Relaxed structures: PbTe

Biaxial strain was applied to PbTe in the (001) plane. Positive strain is tensile. The atoms and the rest of the lattice relaxed, so that the only stress is the imposed one.

PbTe (Fm-3m), +0.75% biaxial strain in the (001) plane, relaxed in PBEsol (VASP):
{"group": "I4/mmm", "cell": {"a": 4.59, "c": 6.439}, "sites": [["Pb", "2b", 0, 0, 0.5], ["Te", "2a", 0, 0, 0]]}

PbTe (Fm-3m), +0.75% biaxial strain in the (001) plane, relaxed in PBE (GPAW):
{"group": "I4/mmm", "cell": {"a": 4.669, "c": 6.549}, "sites": [["Pb", "2b", 0, 0, 0.5], ["Te", "2a", 0, 0, 0]]}

PbTe (Fm-3m), +2.25% biaxial strain in the (001) plane, relaxed in PBEsol (VASP):
{"group": "I4/mmm", "cell": {"a": 4.658, "c": 6.433}, "sites": [["Pb", "2b", 0, 0, 0.5], ["Te", "2a", 0, 0, 0]]}

PbTe (Fm-3m), +2.25% biaxial strain in the (001) plane, relaxed in PBE (GPAW):
{"group": "I4/mmm", "cell": {"a": 4.738, "c": 6.538}, "sites": [["Pb", "2b", 0, 0, 0.5], ["Te", "2a", 0, 0, 0]]}

PbTe (Fm-3m), +2.25% biaxial strain in the (001) plane, other dimensions held, relaxed in PBEsol (VASP):
{"group": "I4/mmm", "cell": {"a": 4.658, "c": 6.442}, "sites": [["Pb", "2b", 0, 0, 0.5], ["Te", "2a", 0, 0, 0]]}

PbTe (Fm-3m), +2.25% biaxial strain in the (001) plane, other dimensions held, relaxed in PBE (GPAW):
{"group": "I4/mmm", "cell": {"a": 4.738, "c": 6.553}, "sites": [["Pb", "2b", 0, 0, 0.5], ["Te", "2a", 0, 0, 0]]}
